Relaxed structures: Ti4W4C5

In Ti4W4C5, one Ti atom in 8 (3-fold site) was replaced by V, Zr or Hf. All runs used one cell of 26 atoms, in which the atoms and the lattice relaxed.

Ti4W4C5 (R3m), relaxed in r2SCAN:
{"group": "R3m", "cell": {"a": 6.027, "c": 14.754}, "sites": [["C", "3a", 0, 0, 0.5035], ["C", "3a", 0, 0, 0.9989], ["C", "9b", 0.1669, 0.3339, 0.8335], ["Ti", "3a", 0, 0, 0.247], ["Ti", "9b", 0.1705, 0.341, 0.5816], ["W", "3a", 0, 0, 0.7503], ["W", "9b", 0.0014, 0.5007, 0.7516]]}

Ti4W4C5 (R3m), relaxed in PBEsol:
{"group": "R3m", "cell": {"a": 5.998, "c": 14.66}, "sites": [["C", "3a", 0, 0, 0.5034], ["C", "3a", 0, 0, 0.9985], ["C", "9b", 0, 0.5, 0.5003], ["Ti", "3a", 0, 0, 0.2472], ["Ti", "9b", 0.1704, 0.3408, 0.5814], ["W", "3a", 0, 0, 0.7504], ["W", "9b", 0.0019, 0.501, 0.7518]]}

Ti4W4C5 (R3m), relaxed in r2SCAN+SOC:
{"group": "R3m", "cell": {"a": 6.025, "c": 14.756}, "sites": [["C", "3a", 0, 0, 0.5035], ["C", "3a", 0, 0, 0.9989], ["C", "9b", 0.1669, 0.3338, 0.8335], ["Ti", "3a", 0, 0, 0.247], ["Ti", "9b", 0.1705, 0.3409, 0.5816], ["W", "3a", 0, 0, 0.7504], ["W", "9b", 0.0013, 0.5007, 0.7516]]}

Ti4W4C5 (R3m), relaxed in HSE06:
{"group": "R3m", "cell": {"a": 5.997, "c": 14.704}, "sites": [["C", "3a", 0, 0, 0.5039], ["C", "3a", 0, 0, 0.9983], ["C", "9b", 0.1671, 0.3342, 0.834], ["Ti", "3a", 0, 0, 0.246], ["Ti", "9b", 0.1707, 0.3415, 0.5814], ["W", "3a", 0, 0, 0.7507], ["W", "9b", 0.0018, 0.5009, 0.7516]]}

V substituting for Ti (3-fold site) in Ti4W4C5 (R3m), 1 in 8, relaxed in r2SCAN:
{"group": "R3m", "cell": {"a": 6.02, "c": 29.363}, "sites": [["C", "3a", 0, 0, 0.2517], ["C", "3a", 0, 0, 0.4994], ["C", "3a", 0, 0, 0.7516], ["C", "3a", 0, 0, 0.9996], ["C", "9b", 0.0014, 0.5007, 0.2497], ["C", "9b", 0.0042, 0.5021, 0.751], ["Ti", "3a", 0, 0, 0.6231], ["Ti", "9b", 0.0054, 0.5027, 0.1247], ["Ti", "9b", 0.0074, 0.5037, 0.6241], ["V", "3a", 0, 0, 0.1216], ["W", "3a", 0, 0, 0.3764], ["W", "3a", 0, 0, 0.875], ["W", "9b", 0.002, 0.501, 0.875], ["W", "9b", 0.1678, 0.3356, 0.7094]]}

V substituting for Ti (3-fold site) in Ti4W4C5 (R3m), 1 in 8, relaxed in PBEsol:
{"group": "R3m", "cell": {"a": 5.991, "c": 29.178}, "sites": [["C", "3a", 0, 0, 0.2516], ["C", "3a", 0, 0, 0.4992], ["C", "3a", 0, 0, 0.7516], ["C", "3a", 0, 0, 0.9994], ["C", "9b", 0.0008, 0.5004, 0.2497], ["C", "9b", 0.0035, 0.5018, 0.751], ["Ti", "3a", 0, 0, 0.6232], ["Ti", "9b", 0.0053, 0.5026, 0.1246], ["Ti", "9b", 0.0072, 0.5036, 0.624], ["V", "3a", 0, 0, 0.1217], ["W", "3a", 0, 0, 0.3764], ["W", "3a", 0, 0, 0.875], ["W", "9b", 0.0012, 0.5006, 0.8751], ["W", "9b", 0.168, 0.336, 0.7095]]}

V substituting for Ti (3-fold site) in Ti4W4C5 (R3m), 1 in 8, relaxed in r2SCAN+SOC:
{"group": "R3m", "cell": {"a": 6.017, "c": 29.375}, "sites": [["C", "3a", 0, 0, 0.2517], ["C", "3a", 0, 0, 0.4994], ["C", "3a", 0, 0, 0.7516], ["C", "3a", 0, 0, 0.9996], ["C", "9b", 0.0013, 0.5006, 0.2497], ["C", "9b", 0.0042, 0.5021, 0.751], ["Ti", "3a", 0, 0, 0.6231], ["Ti", "9b", 0.0054, 0.5027, 0.1247], ["Ti", "9b", 0.0074, 0.5037, 0.6241], ["V", "3a", 0, 0, 0.1216], ["W", "3a", 0, 0, 0.3764], ["W", "3a", 0, 0, 0.875], ["W", "9b", 0.0021, 0.5011, 0.875], ["W", "9b", 0.1677, 0.3354, 0.7094]]}

V substituting for Ti (3-fold site) in Ti4W4C5 (R3m), 1 in 8, relaxed in HSE06:
{"group": "R3m", "cell": {"a": 5.993, "c": 29.232}, "sites": [["C", "3a", 0, 0, 0.0007], ["C", "3a", 0, 0, 0.2482], ["C", "3a", 0, 0, 0.5008], ["C", "3a", 0, 0, 0.748], ["C", "9b", 0.1675, 0.335, 0.0835], ["C", "9b", 0.1691, 0.3382, 0.5821], ["Ti", "3a", 0, 0, 0.3774], ["Ti", "9b", 0.1694, 0.3388, 0.2088], ["Ti", "9b", 0.1706, 0.3413, 0.7093], ["V", "3a", 0, 0, 0.8793], ["W", "3a", 0, 0, 0.1249], ["W", "3a", 0, 0, 0.6231], ["W", "9b", 0.0027, 0.5013, 0.6239], ["W", "9b", 0.1677, 0.3353, 0.4583]]}

Zr substituting for Ti (3-fold site) in Ti4W4C5 (R3m), 1 in 8, relaxed in r2SCAN:
{"group": "R3m", "cell": {"a": 6.06, "c": 29.633}, "sites": [["C", "3a", 0, 0, 0.2519], ["C", "3a", 0, 0, 0.4996], ["C", "3a", 0, 0, 0.7516], ["C", "3a", 0, 0, 0.9994], ["C", "9b", 0.1674, 0.3349, 0.5839], ["C", "9b", 0.1701, 0.3401, 0.0819], ["Ti", "3a", 0, 0, 0.624], ["Ti", "9b", 0.0085, 0.5042, 0.6242], ["Ti", "9b", 0.0103, 0.5051, 0.1234], ["W", "3a", 0, 0, 0.3738], ["W", "3a", 0, 0, 0.8755], ["W", "9b", 0.167, 0.334, 0.7087], ["W", "9b", 0.1695, 0.339, 0.2103], ["Zr", "3a", 0, 0, 0.1272]]}

Zr substituting for Ti (3-fold site) in Ti4W4C5 (R3m), 1 in 8, relaxed in PBEsol:
{"group": "R3m", "cell": {"a": 6.027, "c": 29.464}, "sites": [["C", "3a", 0, 0, 0.0007], ["C", "3a", 0, 0, 0.2485], ["C", "3a", 0, 0, 0.5005], ["C", "3a", 0, 0, 0.7481], ["C", "9b", 0.0019, 0.5009, 0.7493], ["C", "9b", 0.0069, 0.5035, 0.2514], ["Ti", "3a", 0, 0, 0.376], ["Ti", "9b", 0.1707, 0.3415, 0.7092], ["Ti", "9b", 0.1717, 0.3433, 0.21], ["W", "3a", 0, 0, 0.1244], ["W", "3a", 0, 0, 0.6262], ["W", "9b", 0.0011, 0.5005, 0.6246], ["W", "9b", 0.0059, 0.5029, 0.123], ["Zr", "3a", 0, 0, 0.8728]]}

Zr substituting for Ti (3-fold site) in Ti4W4C5 (R3m), 1 in 8, relaxed in r2SCAN+SOC:
{"group": "R3m", "cell": {"a": 6.058, "c": 29.644}, "sites": [["C", "3a", 0, 0, 0.252], ["C", "3a", 0, 0, 0.4996], ["C", "3a", 0, 0, 0.7516], ["C", "3a", 0, 0, 0.9994], ["C", "9b", 0.1674, 0.3349, 0.5839], ["C", "9b", 0.1701, 0.3401, 0.0819], ["Ti", "3a", 0, 0, 0.624], ["Ti", "9b", 0.0084, 0.5042, 0.6242], ["Ti", "9b", 0.0102, 0.5051, 0.1234], ["W", "3a", 0, 0, 0.3738], ["W", "3a", 0, 0, 0.8755], ["W", "9b", 0.1669, 0.3339, 0.7087], ["W", "9b", 0.1694, 0.3389, 0.2103], ["Zr", "3a", 0, 0, 0.1272]]}

Zr substituting for Ti (3-fold site) in Ti4W4C5 (R3m), 1 in 8, relaxed in HSE06:
{"group": "R3m", "cell": {"a": 6.03, "c": 29.527}, "sites": [["C", "3a", 0, 0, 0.0008], ["C", "3a", 0, 0, 0.2482], ["C", "3a", 0, 0, 0.5007], ["C", "3a", 0, 0, 0.7479], ["C", "9b", 0.0013, 0.5007, 0.7492], ["C", "9b", 0.0074, 0.5037, 0.2513], ["Ti", "3a", 0, 0, 0.3764], ["Ti", "9b", 0.1712, 0.3424, 0.7093], ["Ti", "9b", 0.1722, 0.3445, 0.2101], ["W", "3a", 0, 0, 0.1243], ["W", "3a", 0, 0, 0.6261], ["W", "9b", 0.0014, 0.5007, 0.6245], ["W", "9b", 0.0061, 0.503, 0.123], ["Zr", "3a", 0, 0, 0.8731]]}

Hf substituting for Ti (3-fold site) in Ti4W4C5 (R3m), 1 in 8, relaxed in r2SCAN:
{"group": "R3m", "cell": {"a": 6.053, "c": 29.609}, "sites": [["C", "3a", 0, 0, 0.252], ["C", "3a", 0, 0, 0.4996], ["C", "3a", 0, 0, 0.7516], ["C", "3a", 0, 0, 0.9994], ["C", "9b", 0.1673, 0.3346, 0.5838], ["C", "9b", 0.1692, 0.3383, 0.0822], ["Hf", "3a", 0, 0, 0.1267], ["Ti", "3a", 0, 0, 0.6239], ["Ti", "9b", 0.0083, 0.5042, 0.6242], ["Ti", "9b", 0.0098, 0.5049, 0.1235], ["W", "3a", 0, 0, 0.3741], ["W", "3a", 0, 0, 0.8754], ["W", "9b", 0.1669, 0.3338, 0.7087], ["W", "9b", 0.1689, 0.3379, 0.21]]}

Hf substituting for Ti (3-fold site) in Ti4W4C5 (R3m), 1 in 8, relaxed in PBEsol:
{"group": "R3m", "cell": {"a": 6.021, "c": 29.437}, "sites": [["C", "3a", 0, 0, 0.0008], ["C", "3a", 0, 0, 0.2485], ["C", "3a", 0, 0, 0.5006], ["C", "3a", 0, 0, 0.7481], ["C", "9b", 0.0017, 0.5009, 0.7495], ["C", "9b", 0.0054, 0.5027, 0.2511], ["Hf", "3a", 0, 0, 0.8732], ["Ti", "3a", 0, 0, 0.3761], ["Ti", "9b", 0.1707, 0.3413, 0.7092], ["Ti", "9b", 0.1715, 0.3429, 0.2099], ["W", "3a", 0, 0, 0.1245], ["W", "3a", 0, 0, 0.6259], ["W", "9b", 0.001, 0.5005, 0.6246], ["W", "9b", 0.005, 0.5025, 0.1232]]}

Hf substituting for Ti (3-fold site) in Ti4W4C5 (R3m), 1 in 8, relaxed in r2SCAN+SOC:
{"group": "R3m", "cell": {"a": 6.051, "c": 29.614}, "sites": [["C", "3a", 0, 0, 0.0006], ["C", "3a", 0, 0, 0.2484], ["C", "3a", 0, 0, 0.5004], ["C", "3a", 0, 0, 0.748], ["C", "9b", 0.0012, 0.5006, 0.7496], ["C", "9b", 0.005, 0.5025, 0.2511], ["Hf", "3a", 0, 0, 0.8733], ["Ti", "3a", 0, 0, 0.3761], ["Ti", "9b", 0.1708, 0.3416, 0.7092], ["Ti", "9b", 0.1715, 0.343, 0.2098], ["W", "3a", 0, 0, 0.1245], ["W", "3a", 0, 0, 0.6258], ["W", "9b", 0.0004, 0.5002, 0.6246], ["W", "9b", 0.0044, 0.5022, 0.1234]]}

Hf substituting for Ti (3-fold site) in Ti4W4C5 (R3m), 1 in 8, relaxed in HSE06:
{"group": "R3m", "cell": {"a": 6.025, "c": 29.518}, "sites": [["C", "3a", 0, 0, 0.0009], ["C", "3a", 0, 0, 0.2482], ["C", "3a", 0, 0, 0.5007], ["C", "3a", 0, 0, 0.7478], ["C", "9b", 0.0012, 0.5006, 0.7493], ["C", "9b", 0.006, 0.503, 0.251], ["Hf", "3a", 0, 0, 0.8734], ["Ti", "3a", 0, 0, 0.3766], ["Ti", "9b", 0.1711, 0.3423, 0.7093], ["Ti", "9b", 0.1721, 0.3442, 0.21], ["W", "3a", 0, 0, 0.1243], ["W", "3a", 0, 0, 0.6259], ["W", "9b", 0.0012, 0.5006, 0.6245], ["W", "9b", 0.0053, 0.5026, 0.1232]]}
